Orthorhombic V3Re4Si from first principles

This crystal was derived from V3Mn4Si (Pmmm) by replacing Mn by Re.

Method
VASP relaxed the cell in r2SCAN, with PBE PAW potentials (Si, V_sv, Re), a 500 eV cutoff, Gaussian smearing of 0.1 eV. That geometry also served for LDA (VASP). A copy was also relaxed with PBEsol (Quantum ESPRESSO) and the machine-learned potential MACE-MPA-0.

Computing times, on virtual CPUs of a shared Intel Xeon server
Method | k-points | One run
r2SCAN (VASP) | 14×10×5 | not given
r2SCAN (GPAW) | 14×10×5 | 4.7 min on 8 CPUs
PBEsol (Quantum ESPRESSO) | 14×10×5 | not given
LDA (VASP) | 14×10×5 | not given
MACE-MPA-0 | n/a | under 1 s on 1 CPU
PBEsol+DMFT (w2dynamics) | 12×8×4 | not given
One run is the wall time to compute the 8-atom cell from scratch, at fixed geometry with those k-points, plus any analysis of its bands, orbitals and charges, which differs between methods. DMFT's k-points and times are for primitive cells, which can have fewer atoms, and one run covers its bands and all the iterations of its loop.

The density of states is a broadened average over interpolated bands, and can be 20% or more from the value at the Fermi level itself.

Properties
Method | Formation energy (eV/atom) | Volume per atom (Å³) | Bulk modulus (GPa) | Density of states at E_F (states/eV per atom)
r2SCAN | −0.403 | 13.62 | n/a | 0.48
PBEsol | −0.340 | 13.41 | n/a | 0.53
MACE-MPA-0 | −0.324 | 13.77 | 319 | n/a
LDA | n/a | n/a | n/a | 0.55

It has no band gap in r2SCAN, and the states at the Fermi level are mainly Re d and V d. Dynamical mean-field theory (PBEsol+DMFT in w2dynamics; U = 4.9 eV and J = 0.64 eV on V d) describes the paramagnet at 600 K. Such results depend on U and J. The paramagnet is a Fermi liquid. It has a mass enhancement of 1.1 and no large unscreened d moment.

Stability
At 0 K, MACE-MPA-0 finds no imaginary vibration in a supercell of 64 atoms.

Structure
The crystal is orthorhombic, Pmmm (No. 47), with a = 3.023 Å, b = 4.237 Å, c = 8.504 Å. Its sites are Si 1c (0, 0, 1/2); V 1a (0, 0, 0), 2r (0, 1/2, 0.253); Re 1f (1/2, 1/2, 0), 1h (1/2, 1/2, 1/2), 2s (1/2, 0, 0.250).